Magnetic moments of YHgCr3O8 (P63mc)

The starting structure is that of ScMo3ZnO8 (P63mc), with Mo replaced by Cr, Zn replaced by Hg, and Sc replaced by Y.

Method
VASP relaxed the atoms and the lattice in PBE+U, with PBE PAW potentials (O, Cr_pv, Y_sv, Hg), a 520 eV cutoff, Gaussian smearing of 0.05 eV, U = 3.7 eV on Cr d and 4×4×2 k-points along the computed cell's own vectors. r2SCAN was run once at that geometry, with no U, from the same starting spins. Its potential for Cr has the 3p shell in the core. The spins are collinear and spin–orbit coupling is left out, so no moment has an orbital part. An atom's moment is the part within a sphere round it, so the atoms' moments needn't add up to the cell's. In a test, such moments on V to Ni lay typically 0.2 to 0.4 μB from measured ordered moments. In a test, a search of spin orders like the one below ended with antiparallel spins for three in four known antiferromagnets, and with parallel ones for seven in eight ferromagnets.

Computing times, on virtual CPUs of a shared server
Method | k-points | Work | Runs | Total CPU time
PBE+U (VASP) | 4×4×2 | 1 cell of 26 atoms, relaxed | 5 | 4 h
r2SCAN (VASP) | 4×4×2 | 1 cell of 26 atoms, fixed geometry | 1 | 42 min
A total includes any relaxation, mostly from another method's geometry, and further runs for band edges, spin states, other properties or references, whose cells and meshes can differ.

In a metal, r2SCAN tends to overstate moments. The PBE+U formation energy is against the pure elements, each relaxed by the same method but with no U on Cr. It includes the fitted corrections of Wang et al. (2021) that the Materials Project uses: −0.687 eV for each O and −1.999 eV for each Cr. In a test on known compounds, such values lay typically 0.05 eV per atom from measured enthalpies, and over 0.18 in one case of ten. It doesn't show whether the crystal is stable against other compounds.

Structure
The crystal is hexagonal (P63mc). Its 26-atom cell in fractional coordinates:
a, b, c = 6.068, 6.068, 10.374 Å; α, β, γ = 90°, 90°, 120°
O 0.1585 0.317 0.6555
O 0.8415 0.1585 0.1555
O 0.317 0.1585 0.1555
O 0.683 0.8415 0.6555
O 0.1585 0.8415 0.6555
O 0.8415 0.683 0.1555
O 0.4745 0.9489 0.3562
O 0.5255 0.4745 0.8562
O 0.9489 0.4745 0.8562
O 0.0511 0.5255 0.3562
O 0 0 0.8447
O 0 0 0.3447
O 0.6667 0.3333 0.6521
O 0.3333 0.6667 0.1521
O 0.5255 0.0511 0.8562
O 0.4745 0.5255 0.3562
Cr 0.1622 0.8378 0.2477
Cr 0.8378 0.6756 0.7477
Cr 0.6756 0.8378 0.2477
Cr 0.3244 0.1622 0.7477
Cr 0.8378 0.1622 0.7477
Cr 0.1622 0.3244 0.2477
Y 0.3333 0.6667 0.5283
Y 0.6667 0.3333 0.0283
Hg 0.3333 0.6667 0.9399
Hg 0.6667 0.3333 0.4399

Spin moments in μB, in the same order of atoms:
PBE+U: −0.19 −0.19 −0.19 −0.19 −0.19 −0.19 −0.09 −0.09 −0.09 −0.09 −0.06 −0.06 −0.03 −0.03 −0.09 −0.09 2.62 2.62 2.62 2.62 2.62 2.62 0.01 0.01 0.00 0.00
r2SCAN: −0.13 −0.13 −0.13 −0.13 −0.13 −0.13 −0.06 −0.06 −0.06 −0.06 0.00 0.00 0.01 0.01 −0.06 −0.06 2.48 2.48 2.48 2.48 2.48 2.48 0.03 0.03 0.01 0.01

Results
Property | Method and value
Net spin moment of the 26-atom cell | PBE+U gives 14.00 μB, r2SCAN gives 14.00 μB
Formation energy | PBE+U gives −2.218 eV/atom
Volume | PBE+U gives 12.72 Å³ per atom

In PBE+U the state given has parallel spins, and no gap or one of under 0.1 eV. Its spins started with sizes of 4 μB on Cr. The crystal was first relaxed from a start with parallel spins, and two other patterns of signs were then tried at that geometry. The first state is the one given. The nearest other had antiparallel spins that cancel, and lay 5 meV per atom of Cr above it. So small a difference leaves the true order open. The relaxation kept the symmetry of the atoms and their starting spins. Any distortions of under 0.02 Å were then averaged out.